Relaxed structures: B2NP

A uniaxial stress strained B2NP along [100]. Positive strain is tensile. Indices refer to the conventional cell of the ordered crystal (Amm2). The atoms and the rest of the lattice relaxed, so that the only stress is the imposed one.

B2NP (Amm2), relaxed in LDA (VASP):
{"group": "Amm2", "cell": {"a": 2.853, "b": 3.25, "c": 8.909}, "sites": [["B", "2a", 0, 0, 0.1604], ["B", "2b", 0.5, 0, 0.3982], ["N", "2b", 0.5, 0, 0.2429], ["P", "2a", 0, 0, 0.5282]]}

B2NP (Amm2), relaxed in r2SCAN+rVV10 (VASP):
{"group": "Amm2", "cell": {"a": 2.88, "b": 3.278, "c": 8.944}, "sites": [["B", "2a", 0, 0, 0.1599], ["B", "2b", 0.5, 0, 0.3987], ["N", "2b", 0.5, 0, 0.2435], ["P", "2a", 0, 0, 0.5277]]}

B2NP (Amm2), relaxed in PBE+D3 (SIESTA):
{"group": "Amm2", "cell": {"a": 2.89, "b": 3.294, "c": 9.024}, "sites": [["B", "2a", 0, 0, 0.1602], ["B", "2b", 0.5, 0, 0.3983], ["N", "2b", 0.5, 0, 0.2428], ["P", "2a", 0, 0, 0.5284]]}

B2NP (Amm2), -1.5% uniaxial strain along [100], relaxed in PBE+D3(BJ) (Quantum ESPRESSO):
{"group": "Amm2", "cell": {"a": 2.828, "b": 3.264, "c": 8.978}, "sites": [["B", "2a", 0, 0, 0.1601], ["B", "2b", 0.5, 0, 0.3981], ["N", "2b", 0.5, 0, 0.2433], ["P", "2a", 0, 0, 0.5283]]}

B2NP (Amm2), -1.5% uniaxial strain along [100], relaxed in LDA (VASP):
{"group": "Amm2", "cell": {"a": 2.81, "b": 3.253, "c": 8.946}, "sites": [["B", "2a", 0, 0, 0.1606], ["B", "2b", 0.5, 0, 0.3978], ["N", "2b", 0.5, 0, 0.243], ["P", "2a", 0, 0, 0.5284]]}

B2NP (Amm2), -1.5% uniaxial strain along [100], relaxed in r2SCAN+rVV10 (VASP):
{"group": "Amm2", "cell": {"a": 2.837, "b": 3.282, "c": 8.979}, "sites": [["B", "2a", 0, 0, 0.1601], ["B", "2b", 0.5, 0, 0.3982], ["N", "2b", 0.5, 0, 0.2435], ["P", "2a", 0, 0, 0.5279]]}

B2NP (Amm2), -1.5% uniaxial strain along [100], relaxed in PBE+D3 (SIESTA):
{"group": "Amm2", "cell": {"a": 2.847, "b": 3.296, "c": 9.061}, "sites": [["B", "2a", 0, 0, 0.1604], ["B", "2b", 0.5, 0, 0.3978], ["N", "2b", 0.5, 0, 0.2429], ["P", "2a", 0, 0, 0.5287]]}

B2NP (Amm2), -3% uniaxial strain along [100], relaxed in PBE+D3(BJ) (Quantum ESPRESSO):
{"group": "Amm2", "cell": {"a": 2.785, "b": 3.266, "c": 9.014}, "sites": [["B", "2a", 0, 0, 0.1603], ["B", "2b", 0.5, 0, 0.3976], ["N", "2b", 0.5, 0, 0.2433], ["P", "2a", 0, 0, 0.5285]]}

B2NP (Amm2), -3% uniaxial strain along [100], relaxed in LDA (VASP):
{"group": "Amm2", "cell": {"a": 2.767, "b": 3.248, "c": 8.998}, "sites": [["B", "2a", 0, 0, 0.1606], ["B", "2b", 0.5, 0, 0.397], ["N", "2b", 0.5, 0, 0.243], ["P", "2a", 0, 0, 0.5292]]}

B2NP (Amm2), -3% uniaxial strain along [100], relaxed in r2SCAN+rVV10 (VASP):
{"group": "Amm2", "cell": {"a": 2.794, "b": 3.285, "c": 9.015}, "sites": [["B", "2a", 0, 0, 0.1603], ["B", "2b", 0.5, 0, 0.3977], ["N", "2b", 0.5, 0, 0.2435], ["P", "2a", 0, 0, 0.5281]]}

B2NP (Amm2), -3% uniaxial strain along [100], relaxed in PBE+D3 (SIESTA):
{"group": "Amm2", "cell": {"a": 2.804, "b": 3.298, "c": 9.098}, "sites": [["B", "2a", 0, 0, 0.1605], ["B", "2b", 0.5, 0, 0.3973], ["N", "2b", 0.5, 0, 0.243], ["P", "2a", 0, 0, 0.5289]]}

B2NP (Amm2), -4.5% uniaxial strain along [100], relaxed in PBE+D3(BJ) (Quantum ESPRESSO):
{"group": "Amm2", "cell": {"a": 2.742, "b": 3.257, "c": 9.071}, "sites": [["B", "2a", 0, 0, 0.1603], ["B", "2b", 0.5, 0, 0.3967], ["N", "2b", 0.5, 0, 0.2434], ["P", "2a", 0, 0, 0.5294]]}

B2NP (Amm2), -4.5% uniaxial strain along [100], relaxed in LDA (VASP):
{"group": "Amm2", "cell": {"a": 2.724, "b": 3.241, "c": 9.064}, "sites": [["B", "2a", 0, 0, 0.1607], ["B", "2b", 0.5, 0, 0.396], ["N", "2b", 0.5, 0, 0.2431], ["P", "2a", 0, 0, 0.5298]]}

B2NP (Amm2), -4.5% uniaxial strain along [100], relaxed in r2SCAN+rVV10 (VASP):
{"group": "Amm2", "cell": {"a": 2.751, "b": 3.287, "c": 9.054}, "sites": [["B", "2a", 0, 0, 0.1605], ["B", "2b", 0.5, 0, 0.3972], ["N", "2b", 0.5, 0, 0.2436], ["P", "2a", 0, 0, 0.5285]]}

B2NP (Amm2), -4.5% uniaxial strain along [100], relaxed in PBE+D3 (SIESTA):
{"group": "Amm2", "cell": {"a": 2.76, "b": 3.295, "c": 9.146}, "sites": [["B", "2a", 0, 0, 0.1605], ["B", "2b", 0.5, 0, 0.3966], ["N", "2b", 0.5, 0, 0.2431], ["P", "2a", 0, 0, 0.5296]]}

B2NP (Amm2), -4.5% uniaxial strain along [100], other dimensions held, relaxed in PBE+D3(BJ) (Quantum ESPRESSO):
{"group": "Amm2", "cell": {"a": 2.742, "b": 3.261, "c": 8.941}, "sites": [["B", "2a", 0, 0, 0.1596], ["B", "2b", 0.5, 0, 0.3973], ["N", "2b", 0.5, 0, 0.2428], ["P", "2a", 0, 0, 0.53]]}

B2NP (Amm2), -4.5% uniaxial strain along [100], other dimensions held, relaxed in LDA (VASP):
{"group": "Amm2", "cell": {"a": 2.724, "b": 3.25, "c": 8.909}, "sites": [["B", "2a", 0, 0, 0.1599], ["B", "2b", 0.5, 0, 0.3969], ["N", "2b", 0.5, 0, 0.2424], ["P", "2a", 0, 0, 0.5305]]}

B2NP (Amm2), -4.5% uniaxial strain along [100], other dimensions held, relaxed in r2SCAN+rVV10 (VASP):
{"group": "Amm2", "cell": {"a": 2.751, "b": 3.278, "c": 8.943}, "sites": [["B", "2a", 0, 0, 0.1599], ["B", "2b", 0.5, 0, 0.3977], ["N", "2b", 0.5, 0, 0.2431], ["P", "2a", 0, 0, 0.529]]}

B2NP (Amm2), -4.5% uniaxial strain along [100], other dimensions held, relaxed in PBE+D3 (SIESTA):
{"group": "Amm2", "cell": {"a": 2.76, "b": 3.293, "c": 9.024}, "sites": [["B", "2a", 0, 0, 0.1599], ["B", "2b", 0.5, 0, 0.3972], ["N", "2b", 0.5, 0, 0.2425], ["P", "2a", 0, 0, 0.5302]]}
